Cs4Pd2Te3Se (Cmc21)

Cs4Pd2Te3Se was modelled from Cs2PdTe2 (Pbam) by replacing 25% of the Te by Se in an ordered pattern, then rearranging the Se and Te atoms into a pattern of space group Cm.

Our DFT code relaxed the cell in HSE06, with our DFT code's soft PAW datasets, plane waves to 420 eV, Gaussian smearing of 0.02 eV. A copy was also relaxed with r2SCAN (our DFT code) and the machine-learned potential MACE-MPA-0.

Computing times, on virtual CPUs of a shared AMD EPYC server
Method | k-points | One run
HSE06 (our DFT code) | 3×3×2 | 2.1 min on 6 CPUs
r2SCAN (our DFT code) | 3×3×2 | 97 s on 2 CPUs
r2SCAN+rVV10 (our DFT code) | 3×3×2 | 64 s on 4 CPUs
Hartree-Fock (VASP) | 2×2×1 | not given
MACE-MPA-0 | n/a | under 1 s on 1 CPU
One run is the wall time to compute the 20-atom cell from scratch, at fixed geometry with those k-points, plus any analysis of its bands, orbitals and charges, which differs between methods.

Spin-orbit coupling is left out of the properties listed below, though the crystal holds Te.

Band gap (eV): HSE06 gives 1.80, r2SCAN gives 1.25
Formation energy (eV/atom): HSE06 gives −0.985, r2SCAN gives −0.992, MACE-MPA-0 gives −0.841
Volume per atom (Å³): HSE06 gives 37.22, r2SCAN gives 37.08, MACE-MPA-0 gives 38.23
Bulk modulus (GPa): MACE-MPA-0 gives 20

In HSE06 the gap is indirect. Hartree-Fock typically makes a semiconductor's gap 5.9 eV too wide. Hartree-Fock in the program VASP disagrees on the band gap, giving 6.97 eV.

At 0 K, PBEsol in our DFT code finds no imaginary vibration at the zone centre. In HSE06 another ordering, of space group Pm, lies 2 meV/atom lower.

data_Cs4Pd2Te3Se
_symmetry_space_group_name_H-M 'Cmc21'
_symmetry_Int_Tables_number 36
_cell_length_a 8.053
_cell_length_b 14.038
_cell_length_c 13.171
_cell_angle_alpha 90
_cell_angle_beta 90
_cell_angle_gamma 90
loop_
_atom_site_label
_atom_site_fract_x
_atom_site_fract_y
_atom_site_fract_z
Pd1 0.244 0.3804 0.495
Te1 0 0.1939 0.0943
Te2 0 0.6994 0.0991
Se1 0 0.4527 0.4013
Te3 0 0.0448 0.8961
Cs1 0.2545 0.1777 0.3531
Cs2 0.2434 0.4314 0.1565